Relaxed structures: K2CaIBr3

A uniaxial stress strained K2CaIBr3 along [010]. Positive strain is tensile. Indices refer to the conventional cell of the ordered crystal (Cm). The atoms and the rest of the lattice relaxed, so that the only stress is the imposed one.

K2CaIBr3 (Cm), relaxed in MS0 (VASP):
{"group": "Cm", "cell": {"a": 14.001, "b": 4.37, "c": 9.411, "beta": 119.24}, "sites": [["Br", "2a", 0.0574, 0, 0.3508], ["Br", "2a", 0.1573, 0.5, 0.0707], ["Br", "2a", 0.3428, 0, 0.9428], ["Ca", "2a", 0.0023, 0, 0.0135], ["I", "2a", 0.4296, 0.5, 0.6431], ["K", "2a", 0.1573, 0.5, 0.6726], ["K", "2a", 0.3534, 0, 0.3065]]}

K2CaIBr3 (Cm), +1% uniaxial strain along [010], relaxed in r2SCAN (our DFT code):
{"group": "Cm", "cell": {"a": 13.77, "b": 4.389, "c": 9.339, "beta": 118.9}, "sites": [["Br", "2a", 0.1572, 0.5, 0.0565], ["Br", "2a", 0.3426, 0, 0.9321], ["Br", "2a", 0.4403, 0.5, 0.6488], ["Ca", "2a", 0.4975, 0.5, 0.9857], ["I", "2a", 0.0721, 0, 0.3575], ["K", "2a", 0.1476, 0.5, 0.6932], ["K", "2a", 0.3428, 0, 0.3263]]}

K2CaIBr3 (Cm), +1% uniaxial strain along [010], relaxed in PBEsol (our DFT code):
{"group": "Cm", "cell": {"a": 13.561, "b": 4.336, "c": 9.215, "beta": 118.3}, "sites": [["Br", "2a", 0.0593, 0, 0.3514], ["Br", "2a", 0.1574, 0.5, 0.0654], ["Br", "2a", 0.3427, 0, 0.9439], ["Ca", "2a", 0.0025, 0, 0.0144], ["I", "2a", 0.429, 0.5, 0.6434], ["K", "2a", 0.1576, 0.5, 0.6738], ["K", "2a", 0.3515, 0, 0.3077]]}

K2CaIBr3 (Cm), +1% uniaxial strain along [010], relaxed in MS0 (VASP):
{"group": "Cm", "cell": {"a": 13.926, "b": 4.414, "c": 9.39, "beta": 119.12}, "sites": [["Br", "2a", 0.0581, 0, 0.3512], ["Br", "2a", 0.157, 0.5, 0.0702], ["Br", "2a", 0.343, 0, 0.943], ["Ca", "2a", 0.0021, 0, 0.0136], ["I", "2a", 0.4291, 0.5, 0.6426], ["K", "2a", 0.1577, 0.5, 0.6729], ["K", "2a", 0.3528, 0, 0.3066]]}

K2CaIBr3 (Cm), +2% uniaxial strain along [010], relaxed in r2SCAN (our DFT code):
{"group": "Cm", "cell": {"a": 13.705, "b": 4.433, "c": 9.318, "beta": 118.8}, "sites": [["Br", "2a", 0.0604, 0, 0.3516], ["Br", "2a", 0.1573, 0.5, 0.0676], ["Br", "2a", 0.343, 0, 0.9435], ["Ca", "2a", 0.0025, 0, 0.0143], ["I", "2a", 0.4274, 0.5, 0.642], ["K", "2a", 0.1575, 0.5, 0.6742], ["K", "2a", 0.3519, 0, 0.3069]]}

K2CaIBr3 (Cm), +2% uniaxial strain along [010], relaxed in PBEsol (our DFT code):
{"group": "Cm", "cell": {"a": 13.489, "b": 4.379, "c": 9.193, "beta": 118.17}, "sites": [["Br", "2a", 0.0601, 0, 0.3518], ["Br", "2a", 0.1573, 0.5, 0.065], ["Br", "2a", 0.343, 0, 0.944], ["Ca", "2a", 0.0024, 0, 0.0143], ["I", "2a", 0.4284, 0.5, 0.6428], ["K", "2a", 0.1579, 0.5, 0.6743], ["K", "2a", 0.351, 0, 0.3078]]}

K2CaIBr3 (Cm), +2% uniaxial strain along [010], relaxed in MS0 (VASP):
{"group": "Cm", "cell": {"a": 13.854, "b": 4.457, "c": 9.368, "beta": 119.01}, "sites": [["Br", "2a", 0.059, 0, 0.3517], ["Br", "2a", 0.1568, 0.5, 0.0696], ["Br", "2a", 0.3432, 0, 0.9431], ["Ca", "2a", 0.0021, 0, 0.0136], ["I", "2a", 0.4286, 0.5, 0.642], ["K", "2a", 0.1581, 0.5, 0.6732], ["K", "2a", 0.3523, 0, 0.3067]]}

K2CaIBr3 (Cm), +3% uniaxial strain along [010], relaxed in r2SCAN (our DFT code):
{"group": "Cm", "cell": {"a": 13.641, "b": 4.476, "c": 9.296, "beta": 118.69}, "sites": [["Br", "2a", 0.0612, 0, 0.352], ["Br", "2a", 0.1571, 0.5, 0.0673], ["Br", "2a", 0.3433, 0, 0.9436], ["Ca", "2a", 0.0025, 0, 0.0142], ["I", "2a", 0.4269, 0.5, 0.6415], ["K", "2a", 0.1577, 0.5, 0.6747], ["K", "2a", 0.3513, 0, 0.3069]]}

K2CaIBr3 (Cm), +3% uniaxial strain along [010], relaxed in PBEsol (our DFT code):
{"group": "Cm", "cell": {"a": 13.419, "b": 4.422, "c": 9.171, "beta": 118.04}, "sites": [["Br", "2a", 0.0609, 0, 0.3522], ["Br", "2a", 0.1571, 0.5, 0.0647], ["Br", "2a", 0.3432, 0, 0.9441], ["Ca", "2a", 0.0024, 0, 0.0142], ["I", "2a", 0.4279, 0.5, 0.6422], ["K", "2a", 0.1581, 0.5, 0.6748], ["K", "2a", 0.3503, 0, 0.3078]]}

K2CaIBr3 (Cm), +3% uniaxial strain along [010], relaxed in MS0 (VASP):
{"group": "Cm", "cell": {"a": 13.783, "b": 4.501, "c": 9.344, "beta": 118.87}, "sites": [["Br", "2a", 0.1566, 0.5, 0.0567], ["Br", "2a", 0.3434, 0, 0.9311], ["Br", "2a", 0.4401, 0.5, 0.6477], ["Ca", "2a", 0.498, 0.5, 0.9863], ["I", "2a", 0.072, 0, 0.3585], ["K", "2a", 0.1483, 0.5, 0.6932], ["K", "2a", 0.3416, 0, 0.3264]]}

K2CaIBr3 (Cm), +3% uniaxial strain along [010], other dimensions held, relaxed in r2SCAN (our DFT code):
{"group": "Cm", "cell": {"a": 13.836, "b": 4.476, "c": 9.359, "beta": 118.99}, "sites": [["Br", "2a", 0.0582, 0, 0.3502], ["Br", "2a", 0.1563, 0.5, 0.0688], ["Br", "2a", 0.3442, 0, 0.9431], ["Ca", "2a", 0.0026, 0, 0.0143], ["I", "2a", 0.4289, 0.5, 0.6429], ["K", "2a", 0.1576, 0.5, 0.6751], ["K", "2a", 0.3522, 0, 0.3056]]}

K2CaIBr3 (Cm), +3% uniaxial strain along [010], other dimensions held, relaxed in PBEsol (our DFT code):
{"group": "Cm", "cell": {"a": 13.631, "b": 4.422, "c": 9.235, "beta": 118.41}, "sites": [["Br", "2a", 0.0577, 0, 0.3504], ["Br", "2a", 0.1562, 0.5, 0.0663], ["Br", "2a", 0.3443, 0, 0.9435], ["Ca", "2a", 0.0026, 0, 0.0144], ["I", "2a", 0.43, 0.5, 0.6436], ["K", "2a", 0.1579, 0.5, 0.6754], ["K", "2a", 0.3515, 0, 0.3064]]}

K2CaIBr3 (Cm), +3% uniaxial strain along [010], other dimensions held, relaxed in MS0 (VASP):
{"group": "Cm", "cell": {"a": 14.006, "b": 4.501, "c": 9.411, "beta": 119.25}, "sites": [["Br", "2a", 0.1555, 0.5, 0.0575], ["Br", "2a", 0.3441, 0, 0.9288], ["Br", "2a", 0.4436, 0.5, 0.6498], ["Ca", "2a", 0.4975, 0.5, 0.9863], ["I", "2a", 0.07, 0, 0.3572], ["K", "2a", 0.1473, 0.5, 0.6947], ["K", "2a", 0.3421, 0, 0.3256]]}
